Relaxed structures: In3AuSn

Biaxial strain was applied to In3AuSn in the (001) plane. Positive strain is tensile. Indices refer to the conventional cell of the ordered crystal (Cm). The atoms and the rest of the lattice relaxed, so that the only stress is the imposed one.

In3AuSn (Cm), -2.4% biaxial strain in the (001) plane, relaxed in PBEsol (VASP):
{"group": "Cm", "cell": {"a": 21.627, "b": 3.413, "c": 3.201, "beta": 90.52}, "sites": [["Au", "2a", 0.4999, 0.5, 0.9722], ["In", "2a", 0.0829, 0.5, 0.4537], ["In", "2a", 0.1956, 0, 0.7676], ["In", "2a", 0.4192, 0, 0.4825], ["Sn", "2a", 0.3024, 0.5, 0.324]]}

In3AuSn (Cm), -1.2% biaxial strain in the (001) plane, relaxed in PBEsol (VASP):
{"group": "Cm", "cell": {"a": 21.847, "b": 3.455, "c": 3.162, "beta": 94.56}, "sites": [["Au", "2a", 0.0001, 0, 0.9929], ["In", "2a", 0.0808, 0.5, 0.5275], ["In", "2a", 0.3024, 0.5, 0.311], ["In", "2a", 0.4189, 0, 0.454], ["Sn", "2a", 0.1978, 0, 0.7146]]}

In3AuSn (Cm), +1.2% biaxial strain in the (001) plane, relaxed in PBEsol (VASP):
{"group": "Cm", "cell": {"a": 22.171, "b": 3.539, "c": 3.121, "beta": 96.24}, "sites": [["Au", "2a", 0.0001, 0, 0.9978], ["In", "2a", 0.0801, 0.5, 0.5586], ["In", "2a", 0.3024, 0.5, 0.3112], ["In", "2a", 0.4195, 0, 0.4332], ["Sn", "2a", 0.1979, 0, 0.6993]]}

In3AuSn (Cm), +2.4% biaxial strain in the (001) plane, relaxed in PBEsol (VASP):
{"group": "Cm", "cell": {"a": 22.235, "b": 3.581, "c": 3.104, "beta": 94.2}, "sites": [["Au", "2a", 0.0002, 0, 0.9944], ["In", "2a", 0.0801, 0.5, 0.5336], ["In", "2a", 0.3028, 0.5, 0.335], ["In", "2a", 0.4198, 0, 0.4458], ["Sn", "2a", 0.1971, 0, 0.6912]]}

In3AuSn (Cm), +2.4% biaxial strain in the (001) plane, other dimensions held, relaxed in PBEsol (VASP):
{"group": "Cm", "cell": {"a": 22.598, "b": 3.581, "c": 3.139, "beta": 97.66}, "sites": [["Au", "2a", 0.0003, 0, 0.0017], ["In", "2a", 0.0794, 0.5, 0.5783], ["In", "2a", 0.3021, 0.5, 0.3002], ["In", "2a", 0.4206, 0, 0.4242], ["Sn", "2a", 0.1977, 0, 0.6956]]}
